Relaxed structures: TaVN2

In TaVN2, every V atom was replaced by Cr, Zr or Nb. Each began in the structure of TaVN2, and the atoms and the lattice relaxed within its symmetry.

TaNbN2 (P-6m2), held on the lattice of TaVN2, relaxed in PBE (VASP):
{"group": "P-6m2", "cell": {"a": 2.869, "c": 5.545}, "sites": [["N", "2i", "2/3", "1/3", 0.2504], ["Nb", "1a", 0, 0, 0], ["Ta", "1b", 0, 0, 0.5]]}
